Relaxed structures: RuSi4P4

In RuSi4P4, one Si atom in 16 (site 2 of 4) was replaced by Al, Sn or Pb. All runs used one cell of 36 atoms, in which the atoms and the lattice relaxed.

Al substituting for Si (site 2 of 4) in RuSi4P4 (P1), 1 in 16, relaxed in r2SCAN:
36
Lattice="4.1682 5.0719 5.7466 -4.5297 -5.6738 5.746 5.7151 -5.0481 -5.7334" pbc="T T T"
Si 3.569 -3.318 -3.248
P 4.629 -4.039 -1.381
Si 5.698 -2.115 -0.678
Ru 1.201 -10.615 0.044
Ru 3.07 -5.356 0.018
Ru 4.942 0.009 0.015
P 0.345 -8.519 0.719
P 7.204 -3.165 0.715
P 2.275 -3.183 0.772
Si 1.55 -6.615 1.316
Si 3.426 -1.268 1.317
Si 8.387 -1.234 1.303
P -0.323 -5.347 1.835
P 1.544 0.024 1.822
P 4.638 -5.355 1.851
P 6.502 0.013 1.85
Si 0.956 -3.649 2.506
Si 5.888 -3.633 2.496
Si 2.824 1.705 2.49
P -0.515 -2.078 3.232
P 2.561 -7.428 3.254
P 4.431 -2.072 3.25
Si -1.11 -5.724 3.965
Si 3.857 -5.693 3.986
Si 0.759 -0.347 3.953
Si 5.705 -0.344 3.978
P 3.822 0.939 4.339
P 1.98 -4.372 4.378
P -2.962 -4.347 4.377
Si -1.888 -2.424 5.056
Si 3.022 -2.424 5.057
Al 4.835 2.907 5.085
Ru 2.273 -0.313 5.731
P -0.394 -3.487 6.459
Si 0.777 -1.571 7.051
P 1.756 -2.357 8.978

Al substituting for Si (site 2 of 4) in RuSi4P4 (P1), 1 in 16, relaxed in PBEsol:
36
Lattice="4.1301 5.0275 5.7143 -4.4956 -5.6334 5.7272 5.7038 -5.0303 -5.7076" pbc="T T T"
Si 3.573 -3.301 -3.243
P 4.605 -4.043 -1.365
Si 5.661 -2.119 -0.669
Ru 3.09 -5.32 0.025
Ru 1.216 -10.539 0.058
P 0.386 -8.465 0.711
P 2.293 -3.188 0.746
P 7.189 -3.174 0.695
Si 1.561 -6.567 1.316
Si 3.419 -1.264 1.31
Si 8.347 -1.24 1.288
P 4.616 -5.353 1.835
P -0.323 -5.318 1.819
P 1.525 -0.003 1.801
P 6.453 -0.012 1.827
Si 0.967 -3.623 2.489
Si 5.875 -3.631 2.481
Si 2.81 1.687 2.472
P 2.551 -7.404 3.245
P -0.522 -2.071 3.218
P 4.405 -2.08 3.238
Si 0.758 -0.342 3.939
Si -1.089 -5.684 3.953
Si 3.85 -5.672 3.977
Si 5.686 -0.351 3.964
P 3.795 0.913 4.329
P 1.966 -4.366 4.368
P -2.947 -4.341 4.37
Si -1.888 -2.413 5.041
Si 3 -2.418 5.043
Al 4.796 2.901 5.076
Ru 0.435 -5.623 5.741
Ru 2.272 -0.299 5.713
P -0.375 -3.484 6.416
Si 0.78 -1.568 7.02
P 1.74 -2.37 8.942

Al substituting for Si (site 2 of 4) in RuSi4P4 (P1), 1 in 16, relaxed in r2SCAN+rVV10:
36
Lattice="4.159 5.0639 5.7356 -4.52 -5.6633 5.7338 5.7034 -5.0406 -5.7227" pbc="T T T"
Si 3.564 -3.311 -3.244
P 4.618 -4.035 -1.377
Si 5.682 -2.112 -0.676
Ru 1.198 -10.596 0.043
Ru 3.067 -5.346 0.018
Ru 4.934 0.011 0.014
P 0.35 -8.504 0.716
P 7.192 -3.16 0.711
P 2.274 -3.179 0.766
Si 1.547 -6.603 1.313
Si 3.419 -1.266 1.314
Si 8.369 -1.232 1.299
P -0.323 -5.336 1.829
P 4.627 -5.347 1.844
P 1.54 0.023 1.817
P 6.488 0.014 1.844
Si 0.956 -3.64 2.499
Si 5.878 -3.626 2.488
Si 2.818 1.704 2.483
P 2.553 -7.417 3.247
P -0.516 -2.075 3.225
P 4.42 -2.07 3.244
Si 0.757 -0.345 3.946
Si -1.109 -5.713 3.957
Si 3.849 -5.684 3.977
Si 5.694 -0.343 3.971
P 3.814 0.938 4.332
P 1.974 -4.365 4.37
P -2.957 -4.34 4.368
Si -1.887 -2.42 5.047
Si 3.014 -2.42 5.048
Al 4.823 2.906 5.079
Ru 2.271 -0.308 5.722
P -0.391 -3.481 6.443
Si 0.776 -1.569 7.037
P 1.75 -2.355 8.961

Pb substituting for Si (site 2 of 4) in RuSi4P4 (P1), 1 in 16, relaxed in r2SCAN:
36
Lattice="4.1626 5.1054 5.7743 -4.5552 -5.6837 5.7725 5.7835 -5.1142 -5.7876" pbc="T T T"
Si 3.65 -3.374 -3.294
P 4.683 -4.083 -1.405
Si 5.734 -2.14 -0.697
Ru 1.171 -10.621 0.031
Ru 3.13 -5.436 -0.002
Ru 4.961 -0.016 0
P 0.383 -8.544 0.712
P 7.247 -3.187 0.694
P 2.423 -3.281 0.872
Si 1.578 -6.651 1.318
Si 3.454 -1.272 1.332
Si 8.37 -1.202 1.319
P 4.697 -5.43 1.845
P -0.287 -5.348 1.828
P 1.534 0.028 1.824
P 6.509 0.02 1.86
Si 5.931 -3.687 2.474
Si 0.964 -3.648 2.531
Si 2.806 1.719 2.478
P -0.526 -2.062 3.235
P 2.596 -7.47 3.265
P 4.472 -2.122 3.254
Si -1.097 -5.721 3.959
Si 3.835 -5.672 3.983
Si 5.767 -0.411 3.987
Si 0.743 -0.325 3.964
P 3.795 0.764 4.267
P -2.973 -4.361 4.379
P 1.967 -4.372 4.406
Si -1.904 -2.437 5.072
Si 3.037 -2.428 5.078
Pb 4.808 2.9 5.112
Ru 2.264 -0.31 5.734
P -0.412 -3.503 6.481
Si 0.767 -1.577 7.049
P 1.864 -2.344 8.905

Pb substituting for Si (site 2 of 4) in RuSi4P4 (P1), 1 in 16, relaxed in r2SCAN+rVV10:
36
Lattice="4.1531 5.0962 5.7622 -4.5447 -5.6719 5.759 5.7702 -5.105 -5.7755" pbc="T T T"
Si 3.642 -3.369 -3.29
P 4.67 -4.077 -1.401
Si 5.719 -2.136 -0.694
Ru 1.17 -10.599 0.029
Ru 3.125 -5.423 -0.002
Ru 4.953 -0.011 0.003
P 0.386 -8.527 0.708
P 7.236 -3.182 0.689
P 2.421 -3.275 0.866
Si 1.574 -6.636 1.314
Si 3.447 -1.269 1.328
Si 8.351 -1.2 1.315
P 4.685 -5.419 1.84
P -0.289 -5.336 1.821
P 1.529 0.028 1.819
P 6.492 0.02 1.855
Si 5.92 -3.678 2.467
Si 0.963 -3.638 2.522
Si 2.801 1.717 2.472
P -0.527 -2.059 3.228
P 4.46 -2.119 3.247
P 2.589 -7.457 3.257
Si -1.094 -5.71 3.95
Si 3.826 -5.661 3.974
Si 5.755 -0.41 3.979
Si 0.74 -0.325 3.956
P 3.787 0.762 4.259
P -2.968 -4.354 4.371
P 1.96 -4.364 4.397
Si -1.902 -2.432 5.061
Si 3.027 -2.423 5.068
Pb 4.794 2.894 5.103
Ru 2.26 -0.306 5.724
P -0.407 -3.497 6.464
Si 0.765 -1.573 7.034
P 1.858 -2.34 8.888
